Relaxed structures: SnGeSi2O8

A uniaxial stress strained SnGeSi2O8 along [100]. Positive strain is tensile. Indices refer to the conventional cell of the ordered crystal (C2). The atoms and the rest of the lattice relaxed, so that the only stress is the imposed one.

SnGeSi2O8 (C2), relaxed in r2SCAN+rVV10 (VASP):
{"group": "C2", "cell": {"a": 6.944, "b": 6.913, "c": 7.062, "beta": 90.31}, "sites": [["Ge", "2a", 0, 0.6688, 0], ["O", "4c", 0.0283, 0.1889, 0.7382], ["O", "4c", 0.0388, 0.8054, 0.7938], ["O", "4c", 0.1978, 0.5199, 0.0513], ["O", "4c", 0.2185, 0.4884, 0.4382], ["Si", "4c", 0.1659, 0.0005, 0.7617], ["Sn", "2b", 0, 0.3248, 0.5]]}

SnGeSi2O8 (C2), relaxed in PBE+D3(BJ) (SIESTA):
{"group": "C2", "cell": {"a": 6.778, "b": 6.907, "c": 7.079, "beta": 90.33}, "sites": [["Ge", "2a", 0, 0.666, 0], ["O", "4c", 0.015, 0.1938, 0.7497], ["O", "4c", 0.0271, 0.7997, 0.7865], ["O", "4c", 0.2045, 0.5106, 0.0428], ["O", "4c", 0.2261, 0.5003, 0.4418], ["Si", "4c", 0.1583, 0.0007, 0.7641], ["Sn", "2b", 0, 0.3241, 0.5]]}

SnGeSi2O8 (C2), -1.6% uniaxial strain along [100], relaxed in r2SCAN (VASP):
{"group": "C2", "cell": {"a": 7.002, "b": 7.118, "c": 7.197, "beta": 90.13}, "sites": [["Ge", "2a", 0, 0.6784, 0], ["O", "4c", 0.0353, 0.1805, 0.7316], ["O", "4c", 0.0495, 0.8121, 0.8035], ["O", "4c", 0.1897, 0.5322, 0.0578], ["O", "4c", 0.2119, 0.4782, 0.4333], ["Si", "4c", 0.174, 0.0004, 0.7622], ["Sn", "2b", 0, 0.3151, 0.5]]}

SnGeSi2O8 (C2), -1.6% uniaxial strain along [100], relaxed in PBEsol (VASP):
{"group": "C2", "cell": {"a": 7.023, "b": 7.141, "c": 7.261, "beta": 90.01}, "sites": [["Ge", "2a", 0, 0.6804, 0], ["O", "4c", 0.0368, 0.1806, 0.7312], ["O", "4c", 0.0512, 0.8122, 0.8041], ["O", "4c", 0.1885, 0.5331, 0.0579], ["O", "4c", 0.2103, 0.4774, 0.4337], ["Si", "4c", 0.1767, 0.0004, 0.762], ["Sn", "2b", 0, 0.3123, 0.5]]}

SnGeSi2O8 (C2), -1.6% uniaxial strain along [100], relaxed in r2SCAN+rVV10 (VASP):
{"group": "C2", "cell": {"a": 6.833, "b": 6.95, "c": 7.082, "beta": 90.3}, "sites": [["Ge", "2a", 0, 0.6694, 0], ["O", "4c", 0.0238, 0.1884, 0.7381], ["O", "4c", 0.0352, 0.8055, 0.7937], ["O", "4c", 0.2002, 0.5201, 0.0505], ["O", "4c", 0.2199, 0.489, 0.4377], ["Si", "4c", 0.1629, 0.0006, 0.7619], ["Sn", "2b", 0, 0.3234, 0.5]]}

SnGeSi2O8 (C2), -1.6% uniaxial strain along [100], relaxed in PBE+D3(BJ) (SIESTA):
{"group": "C2", "cell": {"a": 6.683, "b": 6.944, "c": 7.105, "beta": 90.34}, "sites": [["Ge", "2a", 0, 0.6669, 0], ["O", "4c", 0.0111, 0.1933, 0.7492], ["O", "4c", 0.0238, 0.8, 0.7868], ["O", "4c", 0.2066, 0.5113, 0.0423], ["O", "4c", 0.2273, 0.5001, 0.441], ["Si", "4c", 0.1557, 0.0006, 0.7643], ["Sn", "2b", 0, 0.3225, 0.5]]}

SnGeSi2O8 (C2), -0.8% uniaxial strain along [100], relaxed in r2SCAN (VASP):
{"group": "C2", "cell": {"a": 7.059, "b": 7.103, "c": 7.191, "beta": 90.12}, "sites": [["Ge", "2a", 0, 0.6783, 0], ["O", "4c", 0.0378, 0.1807, 0.7315], ["O", "4c", 0.0515, 0.8122, 0.8038], ["O", "4c", 0.1883, 0.5324, 0.0585], ["O", "4c", 0.2111, 0.4775, 0.4335], ["Si", "4c", 0.1755, 0.0004, 0.7621], ["Sn", "2b", 0, 0.3154, 0.5]]}

SnGeSi2O8 (C2), -0.8% uniaxial strain along [100], relaxed in PBEsol (VASP):
{"group": "C2", "cell": {"a": 7.08, "b": 7.132, "c": 7.256, "beta": 90.01}, "sites": [["Ge", "2a", 0, 0.6806, 0], ["O", "4c", 0.0393, 0.1806, 0.7309], ["O", "4c", 0.0533, 0.8125, 0.8045], ["O", "4c", 0.187, 0.5335, 0.0587], ["O", "4c", 0.2094, 0.4766, 0.4338], ["Si", "4c", 0.1784, 0.0004, 0.7618], ["Sn", "2b", 0, 0.3123, 0.5]]}

SnGeSi2O8 (C2), -0.8% uniaxial strain along [100], relaxed in r2SCAN+rVV10 (VASP):
{"group": "C2", "cell": {"a": 6.889, "b": 6.93, "c": 7.072, "beta": 90.3}, "sites": [["Ge", "2a", 0, 0.6691, 0], ["O", "4c", 0.0261, 0.1887, 0.7382], ["O", "4c", 0.037, 0.8054, 0.7937], ["O", "4c", 0.199, 0.52, 0.0509], ["O", "4c", 0.2192, 0.4887, 0.438], ["Si", "4c", 0.1644, 0.0006, 0.7618], ["Sn", "2b", 0, 0.3242, 0.5]]}

SnGeSi2O8 (C2), -0.8% uniaxial strain along [100], relaxed in PBE+D3(BJ) (SIESTA):
{"group": "C2", "cell": {"a": 6.737, "b": 6.925, "c": 7.093, "beta": 90.33}, "sites": [["Ge", "2a", 0, 0.6665, 0], ["O", "4c", 0.0134, 0.1935, 0.7494], ["O", "4c", 0.0257, 0.7999, 0.7867], ["O", "4c", 0.2054, 0.5111, 0.0426], ["O", "4c", 0.2264, 0.5001, 0.4413], ["Si", "4c", 0.1573, 0.0006, 0.7642], ["Sn", "2b", 0, 0.3232, 0.5]]}

SnGeSi2O8 (C2), +0.8% uniaxial strain along [100], relaxed in r2SCAN (VASP):
{"group": "C2", "cell": {"a": 7.173, "b": 7.075, "c": 7.178, "beta": 90.11}, "sites": [["Ge", "2a", 0, 0.6785, 0], ["O", "4c", 0.0427, 0.1811, 0.7312], ["O", "4c", 0.0553, 0.8125, 0.8046], ["O", "4c", 0.1856, 0.5327, 0.0599], ["O", "4c", 0.2097, 0.4761, 0.4338], ["Si", "4c", 0.1787, 0.0004, 0.7618], ["Sn", "2b", 0, 0.3158, 0.5]]}

SnGeSi2O8 (C2), +0.8% uniaxial strain along [100], relaxed in PBEsol (VASP):
{"group": "C2", "cell": {"a": 7.194, "b": 7.112, "c": 7.244, "beta": 90.0}, "sites": [["Ge", "2a", 0, 0.3188, 0], ["O", "4c", 0.0442, 0.8194, 0.2696], ["O", "4c", 0.0574, 0.187, 0.1946], ["O", "4c", 0.184, 0.4657, 0.9397], ["O", "4c", 0.2078, 0.5251, 0.5659], ["Si", "4c", 0.1816, 0.9996, 0.2385], ["Sn", "2b", 0, 0.6875, 0.5]]}

SnGeSi2O8 (C2), +0.8% uniaxial strain along [100], relaxed in r2SCAN+rVV10 (VASP):
{"group": "C2", "cell": {"a": 7.0, "b": 6.891, "c": 7.054, "beta": 90.32}, "sites": [["Ge", "2a", 0, 0.6684, 0], ["O", "4c", 0.0305, 0.1893, 0.7382], ["O", "4c", 0.0405, 0.8052, 0.7939], ["O", "4c", 0.1966, 0.5197, 0.0518], ["O", "4c", 0.2179, 0.4881, 0.4384], ["Si", "4c", 0.1673, 0.0006, 0.7616], ["Sn", "2b", 0, 0.3256, 0.5]]}

SnGeSi2O8 (C2), +0.8% uniaxial strain along [100], relaxed in PBE+D3(BJ) (SIESTA):
{"group": "C2", "cell": {"a": 6.846, "b": 6.873, "c": 7.066, "beta": 90.32}, "sites": [["Ge", "2a", 0, 0.6651, 0], ["O", "4c", 0.0177, 0.1945, 0.7501], ["O", "4c", 0.0292, 0.7992, 0.7863], ["O", "4c", 0.2031, 0.5099, 0.0431], ["O", "4c", 0.2254, 0.5004, 0.4422], ["Si", "4c", 0.16, 0.0007, 0.764], ["Sn", "2b", 0, 0.3254, 0.5]]}

SnGeSi2O8 (C2), +1.6% uniaxial strain along [100], relaxed in r2SCAN (VASP):
{"group": "C2", "cell": {"a": 7.23, "b": 7.061, "c": 7.173, "beta": 90.09}, "sites": [["Ge", "2a", 0, 0.6786, 0], ["O", "4c", 0.0451, 0.1813, 0.731], ["O", "4c", 0.0572, 0.8127, 0.805], ["O", "4c", 0.1842, 0.533, 0.0606], ["O", "4c", 0.2089, 0.4754, 0.434], ["Si", "4c", 0.1802, 0.0004, 0.7617], ["Sn", "2b", 0, 0.3159, 0.5]]}

SnGeSi2O8 (C2), +1.6% uniaxial strain along [100], relaxed in PBEsol (VASP):
{"group": "C2", "cell": {"a": 7.251, "b": 7.102, "c": 7.238, "beta": 90.01}, "sites": [["Ge", "2a", 0, 0.3185, 0], ["O", "4c", 0.0465, 0.8194, 0.2699], ["O", "4c", 0.0594, 0.1867, 0.1942], ["O", "4c", 0.1825, 0.4653, 0.9389], ["O", "4c", 0.2071, 0.526, 0.5657], ["Si", "4c", 0.1832, 0.9996, 0.2387], ["Sn", "2b", 0, 0.6875, 0.5]]}

SnGeSi2O8 (C2), +1.6% uniaxial strain along [100], relaxed in r2SCAN+rVV10 (VASP):
{"group": "C2", "cell": {"a": 7.056, "b": 6.869, "c": 7.047, "beta": 90.32}, "sites": [["Ge", "2a", 0, 0.6681, 0], ["O", "4c", 0.0328, 0.1897, 0.7382], ["O", "4c", 0.0423, 0.8051, 0.794], ["O", "4c", 0.1955, 0.5196, 0.0522], ["O", "4c", 0.2172, 0.4878, 0.4386], ["Si", "4c", 0.1688, 0.0006, 0.7615], ["Sn", "2b", 0, 0.3262, 0.5]]}

SnGeSi2O8 (C2), +1.6% uniaxial strain along [100], relaxed in PBE+D3(BJ) (SIESTA):
{"group": "C2", "cell": {"a": 6.9, "b": 6.852, "c": 7.055, "beta": 90.33}, "sites": [["Ge", "2a", 0, 0.6647, 0], ["O", "4c", 0.0199, 0.1948, 0.7501], ["O", "4c", 0.0309, 0.799, 0.7862], ["O", "4c", 0.2021, 0.5097, 0.0435], ["O", "4c", 0.2248, 0.5003, 0.4425], ["Si", "4c", 0.1615, 0.0007, 0.7638], ["Sn", "2b", 0, 0.3263, 0.5]]}

SnGeSi2O8 (C2), +1.6% uniaxial strain along [100], other dimensions held, relaxed in r2SCAN (VASP):
{"group": "C2", "cell": {"a": 7.23, "b": 7.092, "c": 7.183, "beta": 90.12}, "sites": [["Ge", "2a", 0, 0.6798, 0], ["O", "4c", 0.0456, 0.1802, 0.7301], ["O", "4c", 0.058, 0.8135, 0.8057], ["O", "4c", 0.1836, 0.5342, 0.0611], ["O", "4c", 0.2082, 0.4743, 0.4335], ["Si", "4c", 0.1809, 0.0004, 0.7616], ["Sn", "2b", 0, 0.315, 0.5]]}

SnGeSi2O8 (C2), +1.6% uniaxial strain along [100], other dimensions held, relaxed in PBEsol (VASP):
{"group": "C2", "cell": {"a": 7.251, "b": 7.121, "c": 7.248, "beta": 90.02}, "sites": [["Ge", "2a", 0, 0.6823, 0], ["O", "4c", 0.0469, 0.1799, 0.7295], ["O", "4c", 0.06, 0.8139, 0.8064], ["O", "4c", 0.1821, 0.5355, 0.0615], ["O", "4c", 0.2066, 0.4732, 0.4339], ["Si", "4c", 0.1836, 0.0004, 0.7613], ["Sn", "2b", 0, 0.3119, 0.5]]}

SnGeSi2O8 (C2), +1.6% uniaxial strain along [100], other dimensions held, relaxed in r2SCAN+rVV10 (VASP):
{"group": "C2", "cell": {"a": 7.056, "b": 6.912, "c": 7.062, "beta": 90.34}, "sites": [["Ge", "2a", 0, 0.6698, 0], ["O", "4c", 0.0336, 0.1883, 0.7371], ["O", "4c", 0.0433, 0.8064, 0.795], ["O", "4c", 0.1945, 0.5213, 0.053], ["O", "4c", 0.2162, 0.4863, 0.438], ["Si", "4c", 0.1696, 0.0005, 0.7614], ["Sn", "2b", 0, 0.3248, 0.5]]}

SnGeSi2O8 (C2), +1.6% uniaxial strain along [100], other dimensions held, relaxed in PBE+D3(BJ) (SIESTA):
{"group": "C2", "cell": {"a": 6.9, "b": 6.902, "c": 7.086, "beta": 90.32}, "sites": [["Ge", "2a", 0, 0.6668, 0], ["O", "4c", 0.0208, 0.1933, 0.7487], ["O", "4c", 0.0321, 0.8005, 0.7875], ["O", "4c", 0.201, 0.5117, 0.0444], ["O", "4c", 0.2235, 0.4984, 0.4416], ["Si", "4c", 0.1626, 0.0007, 0.7638], ["Sn", "2b", 0, 0.3242, 0.5]]}
